Cubic Ni21In2P6 from first principles

The starting structure is Materials Project mp-21683.

VASP relaxed the atoms and the lattice in PBE, with PBE PAW potentials (P, Ni_pv, In_d), a 520 eV cutoff, Gaussian smearing of 0.1 eV and 4×4×4 k-points along the computed cell's own vectors. The spins are collinear and spin–orbit coupling is left out, so no moment has an orbital part. An atom's moment is the part within a sphere round it, so the atoms' moments needn't add up to the cell's.

Computing times, on virtual CPUs of a shared server
Method | k-points | Work | Runs | Total CPU time
PBE (VASP) | 4×4×4 | 1 cell of 29 atoms, relaxed | 2 | 85 min
A total includes any relaxation, mostly from another method's geometry, and further runs for band edges, spin states, other properties or references, whose cells and meshes can differ.

The PBE formation energy is against the pure elements, each relaxed by the same method, and has no fitted corrections. In a test on known compounds, such values lay typically 0.05 eV per atom from measured enthalpies, and over 0.18 in one case of ten. It doesn't show whether the crystal is stable against other compounds.

The crystal is cubic (Fm-3m). Its 29-atom cell in POSCAR format:
Ni21In2P6
1.0
0 5.5449 5.5449
5.5449 0 5.5449
5.5449 5.5449 0
P Ni In
6 21 2
Direct
0.2624 0.2624 0.7376
0.2624 0.7376 0.2624
0.7376 0.2624 0.2624
0.2624 0.7376 0.7376
0.7376 0.2624 0.7376
0.7376 0.7376 0.2624
0.3848 0.8456 0.3848
0.3848 0.3848 0.8456
0.3476 0 0.6524
0 0.3476 0.6524
0.1544 0.6152 0.6152
0.6524 0 0
0.8456 0.3848 0.3848
0.6524 0.3476 0
0 0.3476 0
0.3476 0.6524 0
0 0 0.3476
0.6152 0.1544 0.6152
0.6524 0 0.3476
0 0.6524 0
0.6152 0.6152 0.1544
0 0 0
0 0.6524 0.3476
0.3476 0 0
0 0 0.6524
0.3848 0.3848 0.3848
0.6152 0.6152 0.6152
0.75 0.75 0.75
0.25 0.25 0.25

Spin moments in μB, in the same order of atoms:
PBE: 0.00 0.00 0.00 0.00 0.00 0.00 0.00 0.00 0.00 0.00 0.00 0.00 0.00 0.00 0.00 0.00 0.00 0.00 0.00 0.00 0.00 0.00 0.00 0.00 0.00 0.00 0.00 0.00 0.00

Property | Method and value
Net spin moment of the 29-atom cell | PBE gives 0.00 μB
Formation energy | PBE gives −0.413 eV/atom
Volume | PBE gives 11.76 Å³ per atom

In PBE the state given has no atom with a moment of 0.1 μB or more, and no gap or one of under 0.1 eV. Its spins started with sizes of 1.5 μB on Ni. The crystal was relaxed from a start with parallel spins. No antiparallel start was tried, and one might keep its moments. The relaxation kept the symmetry of the atoms and their starting spins. Any distortions of under 0.02 Å were then averaged out.